Relaxed structures from a DFT study of P on Ti's site in TiO2 (I41/amd)

They can include metastable forms and reference structures, such as a clean host or a free molecule. Learned potentials proposed many of the starting structures, and made any amorphous part.

A periodic cell (O48PTi23, charge +1), relaxed in r2SCAN:
72
Lattice="0 0 9.58 -7.5551 7.5551 0 -9.4438 -1.8888 4.79" pbc="T T T"
Ti -3.684 2.823 1.139
Ti -7.562 6.701 1.257
O -5.636 2.844 1.581
O -9.445 6.633 1.627
O -3.682 2.827 3.096
O -7.528 2.782 3.189
O -7.564 6.546 3.219
O -11.323 6.559 3.191
Ti -5.652 2.839 3.544
Ti -5.66 -0.95 3.584
Ti -9.447 2.815 3.617
Ti -9.449 6.598 3.642
O -1.853 0.917 3.996
O -5.597 0.952 3.966
O -13.215 4.721 3.991
O -5.622 4.711 3.993
O -9.438 4.625 4.087
O -9.443 0.947 4.289
O -5.692 -0.945 5.565
O -13.203 2.83 5.567
O -5.687 2.834 5.559
O -9.447 6.579 5.604
O -9.449 -0.787 5.738
O -9.441 2.672 5.738
Ti -5.756 0.951 5.928
P -9.442 0.941 5.987
Ti -1.917 0.912 5.992
Ti -9.434 4.625 6.047
Ti -13.22 4.72 5.987
Ti -5.672 4.713 5.988
O -11.17 0.945 6.238
O -7.713 0.947 6.236
O -3.809 0.942 6.374
O -15.111 4.747 6.41
O -11.33 4.706 6.409
O -7.553 4.715 6.416
O -9.448 0.943 7.686
O -5.765 0.944 7.886
O -1.919 0.985 7.987
O -13.221 4.713 7.985
O -9.435 4.773 8.008
O -5.674 4.763 7.982
Ti -3.793 0.937 8.339
Ti -11.314 0.947 8.358
Ti -7.578 0.943 8.352
Ti -15.104 4.716 8.391
Ti -11.34 4.725 8.393
Ti -7.548 4.739 8.426
O -7.609 -0.933 8.777
O -11.267 2.82 8.78
O -3.835 2.825 8.758
O -7.584 2.862 8.778
O -11.371 6.619 8.781
O -7.554 6.708 8.877
O -11.305 0.929 10.317
O -7.599 0.96 10.311
O -3.772 0.942 10.35
O -15.128 4.732 10.374
O -11.325 4.712 10.374
O -7.559 4.754 10.392
Ti -7.565 -0.934 10.776
Ti -11.318 2.817 10.778
Ti -7.524 2.863 10.774
Ti -11.323 6.616 10.778
O -9.459 -0.908 11.244
O -5.677 -0.925 11.181
O -13.212 2.825 11.181
O -9.429 2.815 11.239
O -7.567 -0.887 12.778
O -11.32 2.764 12.776
Ti -9.44 -0.923 13.202
Ti -13.225 2.839 13.164

A periodic cell (O48PTi23, charge -1), relaxed in r2SCAN:
72
Lattice="0 0 9.58 -7.5551 7.5551 0 -9.4438 -1.8888 4.79" pbc="T T T"
Ti -3.754 2.821 1.228
Ti -7.545 6.573 1.224
O -5.694 2.812 1.624
O -9.434 6.647 1.59
O -7.576 2.861 3.181
O -3.83 2.856 3.244
O -11.336 6.621 3.173
O -7.54 6.646 3.206
Ti -5.657 -0.96 3.598
Ti -5.717 2.826 3.585
Ti -9.441 6.62 3.599
Ti -9.455 2.812 3.678
O -9.396 0.937 3.808
O -9.456 4.779 3.949
O -5.687 0.934 4.005
O -1.92 0.966 4.001
O -13.201 4.709 4.007
O -5.686 4.714 4.023
O -9.381 2.936 5.536
O -5.652 -0.956 5.586
O -13.236 2.824 5.59
O -5.76 2.815 5.605
O -9.462 6.65 5.562
O -9.374 -0.859 5.683
Ti -5.65 0.93 5.988
Ti -1.886 0.953 5.974
Ti -13.2 4.698 5.994
Ti -9.43 4.711 5.957
Ti -5.664 4.696 6.009
P -9.239 0.653 6.223
O -7.598 0.799 6.407
O -11.385 0.894 6.446
O -3.789 0.966 6.396
O -15.096 4.739 6.413
O -11.327 4.734 6.4
O -7.546 4.81 6.426
O -9.409 0.693 7.858
O -1.894 0.913 7.981
O -5.67 0.981 7.974
O -13.207 4.657 7.982
O -5.668 4.699 8.001
O -9.436 4.761 7.996
Ti -11.4 0.944 8.326
Ti -3.751 0.941 8.397
Ti -7.5 0.95 8.435
Ti -15.088 4.708 8.395
Ti -11.307 4.707 8.384
Ti -7.563 4.777 8.392
O -7.473 -0.964 8.81
O -11.243 2.817 8.775
O -7.617 2.83 8.779
O -3.763 2.824 8.795
O -11.358 6.607 8.782
O -7.544 6.647 8.857
O -11.326 0.95 10.389
O -7.57 0.935 10.382
O -3.807 0.931 10.367
O -15.093 4.708 10.386
O -11.356 4.719 10.364
O -7.531 4.725 10.393
Ti -7.542 -0.981 10.788
Ti -11.295 2.803 10.785
Ti -7.585 2.829 10.788
Ti -11.33 6.595 10.773
O -9.448 2.873 11.149
O -9.438 -0.952 11.172
O -5.663 -0.939 11.19
O -13.23 2.812 11.19
O -7.539 -0.997 12.769
O -11.337 2.827 12.765
Ti -9.434 -0.846 13.148
Ti -13.212 2.811 13.174

A periodic cell (O96PTi47, charge +1), relaxed in r2SCAN:
144
Lattice="0 -7.5551 9.58 0 7.5551 9.58 -11.3326 -7.5551 0" pbc="T T T"
O -3.779 -2.831 0.786
Ti -7.635 -4.724 1.138
Ti -0.002 -0.872 1.247
O -5.712 -4.721 1.576
O -1.89 -0.923 1.612
O -7.645 -4.721 3.103
O -3.811 -4.721 3.172
O -3.778 -0.955 3.183
O -0.001 -0.965 3.204
Ti -5.694 -4.723 3.547
Ti -9.436 -8.506 3.598
Ti -9.466 -4.725 3.562
Ti -1.898 -0.951 3.599
O -9.489 -6.606 3.986
O -5.703 -6.602 3.979
O -5.704 -2.841 3.979
O -1.894 -2.84 4.003
O -1.844 0.945 3.989
O -9.516 -4.721 5.538
O -1.821 2.833 5.538
O -9.454 -8.499 5.583
O -5.683 -4.721 5.553
O -1.902 -4.724 5.575
O -5.668 -0.944 5.566
O -1.883 -0.947 5.584
Ti -9.442 -10.394 5.992
Ti -9.465 -6.611 5.987
Ti -5.681 -6.604 5.974
Ti -9.464 -2.83 5.983
Ti -5.681 -2.838 5.974
Ti -1.893 -2.843 5.989
Ti -1.871 0.94 5.984
O -7.574 -6.592 6.387
O -3.782 -6.613 6.384
O -7.574 -2.852 6.387
O -0.002 -2.874 6.435
O -3.782 -2.829 6.385
O -0.002 0.92 6.426
O -3.761 0.964 6.388
O 0 4.747 6.426
O -9.446 -10.431 7.984
O -9.46 -6.629 7.986
O -5.678 -6.615 7.96
O -1.89 -6.569 7.984
O -1.887 -2.877 7.986
O -9.461 -2.819 7.986
O -5.677 -2.829 7.961
O -5.658 0.94 7.962
O -1.874 0.929 7.987
O -1.875 4.738 7.985
Ti -11.33 -14.147 8.41
Ti -7.547 -10.38 8.367
Ti -7.563 -6.61 8.377
Ti -3.789 -6.619 8.367
Ti -0.006 -2.852 8.409
Ti -7.565 -2.838 8.378
Ti -3.792 -2.822 8.368
Ti -7.543 0.933 8.369
Ti -3.77 0.949 8.378
Ti -0.001 0.93 8.44
Ti -0.001 4.736 8.439
O -7.559 -8.5 8.78
O -3.775 -8.499 8.78
O -7.561 -4.724 8.782
O -3.796 -4.721 8.761
O -7.561 -0.947 8.78
O -3.773 -0.942 8.78
O -3.773 2.835 8.783
O -0.001 2.833 8.812
O -0.001 -1.026 8.868
O -0.001 6.691 8.867
O -0.001 -4.722 9.073
O -7.575 -10.389 10.355
O -7.555 -6.613 10.366
O -3.76 -6.611 10.354
O -7.554 -2.834 10.366
O -3.761 -2.83 10.355
O -7.573 0.941 10.355
O -3.781 0.946 10.366
O 0 0.914 10.396
O -0.002 4.751 10.396
O 0 -6.451 10.514
O 0 -2.992 10.516
Ti -3.696 -4.721 10.716
Ti -11.331 -8.576 10.829
Ti -7.555 -8.501 10.772
Ti -3.778 -8.499 10.771
Ti -7.527 -4.724 10.77
P -0.001 -4.723 10.772
Ti -7.556 -0.948 10.771
Ti -3.778 -0.941 10.771
Ti -3.806 2.834 10.771
Ti 0 2.832 10.795
O -9.608 -12.278 11.031
O -1.726 -4.722 11.029
O -9.443 -8.52 11.193
O -5.667 -8.499 11.175
O -9.434 -4.722 11.187
O -5.621 -4.723 11.156
O -1.889 -0.963 11.192
O -9.444 -0.926 11.191
O -5.667 -0.945 11.175
O -1.9 2.833 11.187
O 0 -4.722 12.473
O -3.687 -4.72 12.682
O -7.555 -8.488 12.763
O -7.521 -4.722 12.752
O -7.555 -0.954 12.763
O -3.778 -0.934 12.763
O 0.001 -0.923 12.785
O 0 2.834 12.772
Ti -5.639 -4.719 13.126
Ti -1.866 -4.717 13.142
Ti -9.435 -8.491 13.179
Ti -5.666 -8.499 13.165
Ti -9.433 -4.72 13.159
Ti -5.666 -0.944 13.164
Ti -1.897 -0.936 13.178
Ti -1.9 2.832 13.16
O -9.487 -10.387 13.568
O -9.437 -6.602 13.583
O -5.626 -6.601 13.559
O -9.438 -2.837 13.581
O -5.628 -2.84 13.559
O -1.841 -2.837 13.567
O -1.893 0.949 13.581
O -5.653 -4.722 15.133
O -5.668 -0.944 15.146
O -9.453 -8.497 15.164
O -9.434 -4.719 15.155
O -1.881 -0.944 15.163
Ti -9.443 -6.601 15.569
Ti -5.654 -6.604 15.554
Ti -5.654 -2.839 15.554
Ti -1.869 -2.832 15.567
Ti -1.893 0.95 15.572
O -7.553 -6.613 15.966
O -3.761 -2.851 15.967
O -7.553 -2.829 15.964
O 0 0.988 16.016
O -5.657 -2.83 17.54
O -9.448 -6.568 17.567
Ti -3.772 -2.834 17.957
O -7.538 -4.723 18.342

A periodic cell (O48PTi23, charge +1), relaxed in HSE06:
72
Lattice="0 0 9.58 -7.5551 7.5551 0 -9.4438 -1.8888 4.79" pbc="T T T"
Ti -3.688 2.824 1.136
Ti -7.564 6.697 1.258
O -5.643 2.843 1.6
O -9.445 6.633 1.635
O -3.676 2.828 3.083
O -7.529 2.789 3.18
O -11.322 6.565 3.179
O -7.565 6.553 3.206
Ti -5.661 2.839 3.547
Ti -5.659 -0.951 3.584
Ti -9.45 2.821 3.619
Ti -9.449 6.606 3.639
O -1.855 0.919 4.005
O -5.606 0.953 3.979
O -13.215 4.721 4.003
O -5.625 4.711 4.005
O -9.44 4.62 4.1
O -9.441 0.945 4.29
O -5.692 -0.942 5.553
O -13.205 2.832 5.554
O -5.688 2.834 5.551
O -9.448 6.587 5.585
O -9.448 -0.789 5.728
O -9.443 2.678 5.729
Ti -5.753 0.953 5.927
P -9.443 0.943 5.987
Ti -1.915 0.915 5.989
Ti -9.436 4.63 6.05
Ti -13.22 4.721 5.987
Ti -5.675 4.712 5.988
O -11.176 0.946 6.246
O -7.712 0.946 6.247
O -3.803 0.943 6.39
O -15.113 4.746 6.422
O -11.331 4.708 6.421
O -7.556 4.712 6.426
O -9.445 0.941 7.686
O -5.765 0.943 7.874
O -1.914 0.977 7.973
O -13.221 4.714 7.972
O -9.434 4.766 7.997
O -5.675 4.756 7.97
Ti -3.781 0.937 8.338
Ti -7.567 0.938 8.353
Ti -11.32 0.951 8.356
Ti -15.102 4.715 8.391
Ti -11.342 4.728 8.393
Ti -7.549 4.726 8.426
O -7.601 -0.934 8.789
O -11.275 2.821 8.79
O -3.825 2.823 8.769
O -7.579 2.857 8.793
O -11.365 6.619 8.793
O -7.553 6.709 8.889
O -11.309 0.933 10.303
O -3.768 0.945 10.34
O -7.595 0.958 10.3
O -15.128 4.732 10.361
O -11.326 4.715 10.361
O -7.558 4.747 10.375
Ti -7.564 -0.935 10.777
Ti -11.321 2.82 10.778
Ti -7.527 2.86 10.777
Ti -11.322 6.619 10.778
O -5.678 -0.926 11.194
O -13.214 2.826 11.194
O -9.457 -0.911 11.256
O -9.433 2.816 11.252
O -7.565 -0.896 12.767
O -11.321 2.772 12.765
Ti -9.436 -0.934 13.202
Ti -13.228 2.841 13.163

A periodic cell (O48PTi23, net moment 1 μB), relaxed in HSE06:
72
Lattice="0 0 9.58 -7.5551 7.5551 0 -9.4438 -1.8888 4.79" pbc="T T T"
Ti -3.696 2.818 1.14
Ti -7.572 6.68 1.263
O -5.63 2.833 1.609
O -9.433 6.621 1.639
O -3.669 2.819 3.092
O -7.519 2.782 3.189
O -7.556 6.545 3.214
O -11.311 6.557 3.187
Ti -5.656 -0.965 3.59
Ti -9.44 2.812 3.623
Ti -5.651 2.828 3.555
Ti -9.442 6.592 3.644
O -5.602 0.947 3.985
O -1.849 0.909 4.007
O -13.216 4.717 4.009
O -5.621 4.701 4.012
O -9.432 4.617 4.105
O -9.438 0.944 4.295
O -5.688 -0.948 5.561
O -13.197 2.829 5.565
O -5.683 2.824 5.562
O -9.444 6.578 5.59
O -9.446 -0.793 5.733
O -9.438 2.676 5.741
Ti -5.743 0.95 5.937
P -9.444 0.936 5.99
Ti -1.912 0.914 6
Ti -13.224 4.715 5.991
Ti -5.672 4.71 5.996
Ti -9.436 4.626 6.06
O -11.171 0.94 6.25
O -7.714 0.94 6.257
O -3.805 0.935 6.391
O -15.105 4.738 6.429
O -11.331 4.702 6.426
O -7.556 4.711 6.432
O -9.444 0.935 7.692
O -5.765 0.944 7.883
O -1.911 0.978 7.977
O -13.218 4.711 7.979
O -9.439 4.762 8.003
O -5.673 4.754 7.981
Ti -3.778 0.93 8.349
Ti -11.311 0.939 8.366
Ti -7.56 0.94 8.365
Ti -15.089 4.713 8.399
Ti -11.324 4.724 8.403
Ti -7.531 4.73 8.429
O -7.602 -0.945 8.793
O -11.274 2.808 8.795
O -7.584 2.848 8.799
O -3.827 2.821 8.774
O -11.366 6.608 8.797
O -7.555 6.699 8.892
O -11.299 0.921 10.308
O -7.578 0.949 10.31
O -3.76 0.94 10.351
O -15.114 4.72 10.37
O -11.314 4.707 10.372
O -7.549 4.743 10.389
Ti -7.564 -0.942 10.786
Ti -11.324 2.821 10.784
Ti -7.533 2.853 10.779
Ti -11.329 6.614 10.783
O -5.665 -0.939 11.199
O -13.21 2.813 11.197
O -9.452 -0.921 11.257
O -9.422 2.796 11.261
O -7.557 -0.901 12.775
O -11.31 2.769 12.774
Ti -9.432 -0.94 13.203
Ti -13.217 2.826 13.167

A periodic cell (O48PTi23, charge -1), relaxed in HSE06:
72
Lattice="0 0 9.58 -7.5551 7.5551 0 -9.4438 -1.8888 4.79" pbc="T T T"
Ti -3.785 2.826 1.233
Ti -7.534 6.557 1.21
O -9.429 6.648 1.586
O -5.712 2.811 1.659
O -7.597 2.869 3.18
O -11.338 6.643 3.152
O -7.535 6.667 3.183
O -3.86 2.861 3.264
Ti -5.653 -0.961 3.597
Ti -5.742 2.828 3.608
Ti -9.437 6.633 3.578
O -9.426 0.943 3.694
Ti -9.473 2.825 3.655
O -9.465 4.824 3.929
O -5.7 0.933 4.032
O -1.94 0.985 4.018
O -13.206 4.711 4.014
O -5.704 4.713 4.042
O -9.404 3.01 5.465
O -9.45 6.668 5.541
O -5.623 -0.962 5.57
O -13.236 2.829 5.578
O -5.75 2.809 5.612
O -9.315 -0.89 5.657
Ti -9.435 4.738 5.942
Ti -5.615 0.916 5.992
Ti -1.875 0.956 5.973
Ti -13.197 4.696 5.994
Ti -5.669 4.69 6.014
P -9.176 0.64 6.231
O -3.783 0.952 6.412
O -15.088 4.707 6.424
O -11.329 4.737 6.41
O -7.553 4.797 6.434
O -7.519 0.736 6.474
O -11.476 0.894 6.492
O -9.386 0.671 7.885
O -1.892 0.925 7.973
O -5.649 0.977 7.989
O -13.207 4.669 7.972
O -9.439 4.741 7.98
O -5.674 4.703 7.991
Ti -11.433 0.942 8.326
Ti -3.732 0.947 8.412
Ti -15.089 4.709 8.394
Ti -11.306 4.706 8.382
Ti -7.574 4.777 8.387
Ti -7.467 0.942 8.467
O -7.453 -0.981 8.843
O -11.275 2.815 8.781
O -7.599 2.816 8.802
O -3.768 2.831 8.812
O -11.336 6.609 8.792
O -7.559 6.626 8.863
O -11.356 4.722 10.348
O -7.558 0.929 10.387
O -3.816 0.934 10.358
O -11.333 0.956 10.396
O -15.096 4.7 10.384
O -7.529 4.716 10.382
Ti -7.533 -1.005 10.794
Ti -11.3 2.802 10.778
Ti -7.594 2.824 10.791
Ti -11.325 6.594 10.768
O -9.458 2.883 11.134
O -9.435 -0.97 11.181
O -5.659 -0.956 11.198
O -13.241 2.813 11.204
O -11.345 2.851 12.747
O -7.531 -0.994 12.76
Ti -9.428 -0.813 13.13
Ti -13.22 2.815 13.172

A periodic cell (O48PTi23, charge +1), relaxed in DD-RSH-CAM:
72
Lattice="0 0 9.58 -7.5551 7.5551 0 -9.4438 -1.8888 4.79" pbc="T T T"
Ti -3.693 2.825 1.134
Ti -7.563 6.692 1.261
O -5.646 2.842 1.612
O -9.444 6.633 1.645
O -3.675 2.829 3.074
O -7.532 2.796 3.171
O -11.323 6.572 3.169
O -7.565 6.563 3.198
Ti -5.664 2.839 3.548
Ti -5.66 -0.952 3.583
Ti -9.451 2.822 3.624
Ti -9.449 6.609 3.638
O -1.859 0.922 4.014
O -5.617 0.954 3.987
O -13.216 4.721 4.014
O -5.63 4.712 4.015
O -9.441 4.619 4.11
O -9.442 0.945 4.299
O -5.691 -0.942 5.542
O -13.203 2.831 5.543
O -5.688 2.833 5.54
O -9.449 6.59 5.573
O -9.447 -0.787 5.718
O -9.444 2.676 5.719
Ti -5.748 0.952 5.924
P -9.443 0.943 5.988
Ti -1.912 0.919 5.989
Ti -13.221 4.721 5.987
Ti -5.675 4.712 5.988
Ti -9.436 4.635 6.051
O -11.174 0.946 6.257
O -7.714 0.946 6.257
O -3.8 0.941 6.401
O -15.113 4.746 6.433
O -11.33 4.705 6.432
O -7.557 4.707 6.436
O -9.445 0.942 7.677
O -5.766 0.943 7.864
O -1.911 0.973 7.963
O -13.221 4.716 7.962
O -9.434 4.759 7.988
O -5.674 4.752 7.96
Ti -7.567 0.937 8.348
Ti -3.779 0.937 8.34
Ti -11.321 0.951 8.351
Ti -15.102 4.716 8.392
Ti -11.342 4.728 8.393
Ti -7.549 4.723 8.424
O -7.596 -0.934 8.799
O -11.282 2.821 8.8
O -3.817 2.824 8.777
O -7.577 2.855 8.802
O -11.361 6.619 8.804
O -7.553 6.71 8.9
O -11.309 0.934 10.293
O -3.764 0.946 10.33
O -7.59 0.956 10.289
O -15.126 4.731 10.352
O -11.325 4.715 10.351
O -7.556 4.744 10.363
Ti -7.564 -0.936 10.777
Ti -11.321 2.821 10.778
Ti -7.53 2.856 10.777
Ti -11.322 6.619 10.778
O -5.677 -0.928 11.203
O -13.214 2.825 11.203
O -9.456 -0.914 11.266
O -9.434 2.814 11.263
O -7.566 -0.901 12.757
O -11.321 2.78 12.756
Ti -9.435 -0.934 13.206
Ti -13.228 2.841 13.163

A periodic cell (O48PTi23, charge -1), relaxed in DD-RSH-CAM:
72
Lattice="0 0 9.58 -7.5551 7.5551 0 -9.4438 -1.8888 4.79" pbc="T T T"
Ti -3.802 2.83 1.228
Ti -7.529 6.562 1.207
O -9.428 6.65 1.597
O -5.716 2.814 1.666
O -11.34 6.652 3.14
O -7.598 2.869 3.17
O -7.53 6.671 3.172
O -3.872 2.86 3.266
Ti -5.651 -0.964 3.596
Ti -9.472 2.816 3.65
Ti -5.741 2.828 3.614
Ti -9.436 6.63 3.573
O -9.435 0.943 3.658
O -9.464 4.84 3.926
O -5.705 0.931 4.046
O -1.943 0.989 4.028
O -13.207 4.712 4.024
O -5.71 4.713 4.055
O -9.416 3.035 5.444
O -9.445 6.67 5.535
O -5.616 -0.964 5.558
O -13.242 2.833 5.565
O -5.747 2.807 5.603
O -9.288 -0.885 5.657
Ti -9.438 4.75 5.938
Ti -5.605 0.911 5.991
Ti -1.874 0.959 5.973
Ti -13.198 4.696 5.996
Ti -5.672 4.695 6.018
P -9.14 0.63 6.24
O -3.782 0.952 6.418
O -15.087 4.7 6.437
O -11.331 4.744 6.422
O -7.553 4.792 6.445
O -7.506 0.71 6.496
O -11.506 0.897 6.51
O -9.372 0.659 7.867
O -1.893 0.929 7.961
O -5.643 0.977 7.986
O -13.207 4.672 7.964
O -9.439 4.737 7.967
O -5.675 4.703 7.982
Ti -11.446 0.935 8.328
Ti -3.736 0.947 8.413
Ti -15.088 4.706 8.396
Ti -11.305 4.706 8.382
Ti -7.575 4.776 8.39
Ti -7.458 0.933 8.476
O -11.283 2.813 8.793
O -7.593 2.81 8.817
O -3.769 2.833 8.823
O -11.326 6.608 8.803
O -7.451 -0.983 8.858
O -7.563 6.621 8.874
O -3.827 0.932 10.345
O -11.351 4.722 10.337
O -7.555 0.925 10.382
O -11.331 0.956 10.389
O -15.097 4.698 10.377
O -7.534 4.717 10.373
Ti -7.53 -1.009 10.797
Ti -11.303 2.805 10.775
Ti -7.599 2.829 10.791
Ti -11.328 6.596 10.767
O -9.459 2.888 11.143
O -9.434 -0.975 11.192
O -5.66 -0.967 11.207
O -13.242 2.808 11.212
O -11.347 2.854 12.734
O -7.532 -0.987 12.751
Ti -9.429 -0.806 13.125
Ti -13.22 2.818 13.17

A periodic cell (O48PTi23, net moment 1 μB), relaxed in DD-RSH-CAM:
72
Lattice="0 0 9.58 -7.5551 7.5551 0 -9.4438 -1.8888 4.79" pbc="T T T"
Ti -3.718 2.814 1.141
Ti -7.565 6.665 1.26
O -5.643 2.839 1.612
O -9.436 6.611 1.655
O -3.679 2.834 3.087
O -7.529 2.789 3.182
O -11.315 6.564 3.194
O -7.558 6.555 3.2
Ti -5.679 2.83 3.55
Ti -5.665 -0.969 3.59
Ti -9.452 6.632 3.639
Ti -9.46 2.817 3.66
O -1.847 0.913 3.999
O -5.611 0.958 3.974
O -13.215 4.73 4.032
O -5.634 4.714 4.02
O -9.43 4.615 4.124
O -9.444 0.937 4.304
O -5.686 -0.937 5.547
O -5.686 2.834 5.536
O -13.202 2.862 5.583
O -9.429 6.578 5.583
O -9.464 -0.804 5.704
O -9.459 2.669 5.706
Ti -5.654 0.953 5.919
P -9.442 0.938 5.993
Ti -1.867 0.942 6.014
Ti -13.21 4.724 6.006
Ti -5.658 4.718 5.992
Ti -9.425 4.677 6.052
O -11.179 0.941 6.27
O -7.756 0.938 6.262
O -3.797 0.943 6.351
O -7.548 4.708 6.439
O -15.11 4.751 6.44
O -11.318 4.725 6.453
O -9.463 0.934 7.687
O -5.825 0.941 7.817
O -1.82 0.981 7.918
O -13.218 4.7 7.973
O -9.421 4.739 7.999
O -5.67 4.757 7.967
Ti -11.328 0.948 8.339
Ti -7.582 0.92 8.304
Ti -3.813 0.92 8.355
Ti -15.098 4.708 8.393
Ti -11.331 4.718 8.418
Ti -7.548 4.706 8.431
O -7.599 -0.941 8.796
O -11.277 2.795 8.82
O -7.587 2.85 8.809
O -3.814 2.893 8.828
O -11.345 6.522 8.868
O -7.542 6.695 8.905
O -11.29 0.908 10.31
O -7.568 0.95 10.299
O -3.77 0.934 10.374
O -15.099 4.722 10.356
O -11.314 4.66 10.402
O -7.555 4.735 10.371
Ti -7.554 -0.93 10.777
Ti -11.316 2.807 10.8
Ti -7.549 2.822 10.781
Ti -11.324 6.602 10.786
O -5.656 -0.952 11.209
O -9.409 -0.929 11.22
O -13.21 2.797 11.22
O -9.421 2.779 11.267
O -7.552 -0.9 12.751
O -11.307 2.787 12.774
Ti -9.446 -0.944 13.217
Ti -13.231 2.822 13.195
